Relaxed structures: IrNi2

Films of IrNi2 with (001) faces were cut to different thicknesses. Each has the bulk's composition, and bare surfaces. The in-plane lattice was held at the bulk's, and all atoms relaxed.

IrNi2 (I4/mmm), relaxed in OFR2 (VASP):
{"group": "I4/mmm", "cell": {"a": 2.621, "c": 10.252}, "sites": [["Ir", "2a", 0, 0, 0], ["Ni", "4e", 0, 0, 0.3293]]}

The (001) surface of IrNi2 (I4/mmm), 5.1 Å film, relaxed in r2SCAN (our DFT code):
3
Lattice="2.6299 0 0 0 2.6299 0 0 0 16.5045" pbc="T T F"
Ni 0 0 6.577
Ir 1.315 1.315 8.252
Ni 0 0 9.928

The (001) surface of IrNi2 (I4/mmm), 5.1 Å film, relaxed in PBEsol (our DFT code):
3
Lattice="2.6082 0 0 0 2.6082 0 0 0 16.5045" pbc="T T F"
Ni 0 0 6.562
Ir 1.304 1.304 8.252
Ni 0 0 9.943

The (001) surface of IrNi2 (I4/mmm), 5.1 Å film, relaxed in OFR2 (VASP):
3
Lattice="2.6213 0 0 0 2.6213 0 0 0 16.5045" pbc="T T F"
Ni 0 0 6.57
Ir 1.311 1.311 8.252
Ni 0 0 9.935

The (001) surface of IrNi2 (I4/mmm), 10.3 Å film, relaxed in r2SCAN (our DFT code):
6
Lattice="2.6299 0 0 0 2.6299 0 0 0 21.6536" pbc="T T F"
Ni 0 0 6.593
Ir 1.315 1.315 8.254
Ni 0 0 10.021
Ni 1.315 1.315 11.633
Ir 0 0 13.4
Ni 1.315 1.315 15.061

The (001) surface of IrNi2 (I4/mmm), 10.3 Å film, relaxed in PBEsol (our DFT code):
6
Lattice="2.6082 0 0 0 2.6082 0 0 0 21.6536" pbc="T T F"
Ni 0 0 6.555
Ir 1.304 1.304 8.232
Ni 0 0 10.007
Ni 1.304 1.304 11.647
Ir 0 0 13.421
Ni 1.304 1.304 15.099

The (001) surface of IrNi2 (I4/mmm), 10.3 Å film, relaxed in OFR2 (VASP):
6
Lattice="2.6213 0 0 0 2.6213 0 0 0 21.6536" pbc="T T F"
Ni 0 0 6.584
Ir 1.311 1.311 8.25
Ni 0 0 10.021
Ni 1.311 1.311 11.633
Ir 0 0 13.403
Ni 1.311 1.311 15.069

The (001) surface of IrNi2 (I4/mmm), 15.4 Å film, relaxed in r2SCAN (our DFT code):
9
Lattice="2.6299 0 0 0 2.6299 0 0 0 26.8026" pbc="T T F"
Ni 0 0 6.608
Ir 1.315 1.315 8.27
Ni 0 0 10.035
Ni 1.315 1.315 11.653
Ir 0 0 13.401
Ni 1.315 1.315 15.15
Ni 0 0 16.768
Ir 1.315 1.315 18.533
Ni 0 0 20.195

The (001) surface of IrNi2 (I4/mmm), 15.4 Å film, relaxed in PBEsol (our DFT code):
9
Lattice="2.6082 0 0 0 2.6082 0 0 0 26.8026" pbc="T T F"
Ni 0 0 6.549
Ir 1.304 1.304 8.227
Ni 0 0 10
Ni 1.304 1.304 11.644
Ir 0 0 13.401
Ni 1.304 1.304 15.159
Ni 0 0 16.803
Ir 1.304 1.304 18.576
Ni 0 0 20.254

The (001) surface of IrNi2 (I4/mmm), 15.4 Å film, relaxed in OFR2 (VASP):
9
Lattice="2.6213 0 0 0 2.6213 0 0 0 26.8026" pbc="T T F"
Ni 0 0 6.607
Ir 1.311 1.311 8.273
Ni 0 0 10.038
Ni 1.311 1.311 11.651
Ir 0 0 13.401
Ni 1.311 1.311 15.152
Ni 0 0 16.765
Ir 1.311 1.311 18.53
Ni 0 0 20.196

The (001) surface of IrNi2 (I4/mmm), 20.6 Å film, relaxed in r2SCAN (our DFT code):
12
Lattice="2.6299 0 0 0 2.6299 0 0 0 31.9517" pbc="T T F"
Ni 0 0 6.622
Ir 1.315 1.315 8.284
Ni 0 0 10.048
Ni 1.315 1.315 11.668
Ir 0 0 13.419
Ni 1.315 1.315 15.163
Ni 0 0 16.789
Ir 1.315 1.315 18.533
Ni 0 0 20.284
Ni 1.315 1.315 21.903
Ir 0 0 23.668
Ni 1.315 1.315 25.33

The (001) surface of IrNi2 (I4/mmm), 20.6 Å film, relaxed in PBEsol (our DFT code):
12
Lattice="2.6082 0 0 0 2.6082 0 0 0 31.9517" pbc="T T F"
Ni 0 0 6.542
Ir 1.304 1.304 8.22
Ni 0 0 9.992
Ni 1.304 1.304 11.637
Ir 0 0 13.396
Ni 1.304 1.304 15.15
Ni 0 0 16.802
Ir 1.304 1.304 18.555
Ni 0 0 20.315
Ni 1.304 1.304 21.96
Ir 0 0 23.732
Ni 1.304 1.304 25.41
